Relaxed structures: NbSSe

Sheets with different numbers of (0001) layers were taken from layered NbSSe, stacked as in the bulk. Each sheet stands free in vacuum, and its atoms and in-plane lattice relaxed.

NbSSe (P3m1), relaxed in PBE+D3(BJ) (VASP):
{"group": "P3m1", "cell": {"a": 3.37, "c": 5.909}, "sites": [["Nb", "1b", "1/3", "2/3", 0.9886], ["S", "1a", 0, 0, 0.7318], ["Se", "1c", "2/3", "1/3", 0.2797]]}

A sheet of NbSSe (P3m1), 1 layer, relaxed in PBE+D3(BJ) (VASP):
3
Lattice="3.3861 0 0 -1.693 2.9324 0 0 0 16.238" pbc="T T F"
S 0 0 6.505
Nb 0 1.955 8.014
Se 1.693 0.977 9.736

A sheet of NbSSe (P3m1), 2 layers, relaxed in PBE+D3(BJ) (VASP):
6
Lattice="3.3744 0 0 -1.6872 2.9223 0 0 0 22.147" pbc="T T F"
S 0 0 6.486
Nb 0 1.948 8.007
Se 1.687 0.974 9.724
S 0 0 12.423
Nb 0 1.948 13.933
Se 1.687 0.974 15.665

A sheet of NbSSe (P3m1), 3 layers, relaxed in PBE+D3(BJ) (VASP):
9
Lattice="3.3712 0 0 -1.6856 2.9195 0 0 0 28.056" pbc="T T F"
S 0 0 6.482
Nb 0 1.946 8.007
Se 1.686 0.973 9.724
S 0 0 12.407
Nb 0 1.946 13.926
Se 1.686 0.973 15.647
S 0 0 18.334
Nb 0 1.946 19.845
Se 1.686 0.973 21.578

A sheet of NbSSe (P3m1), 4 layers, relaxed in PBE+D3(BJ) (VASP):
12
Lattice="3.3704 0 0 -1.6852 2.9189 0 0 0 33.9651" pbc="T T F"
S 0 0 6.475
Nb 0 1.946 8.001
Se 1.685 0.973 9.718
S 0 0 12.405
Nb 0 1.946 13.924
Se 1.685 0.973 15.644
S 0 0 18.32
Nb 0 1.946 19.837
Se 1.685 0.973 21.559
S 0 0 24.249
Nb 0 1.946 25.76
Se 1.685 0.973 27.494
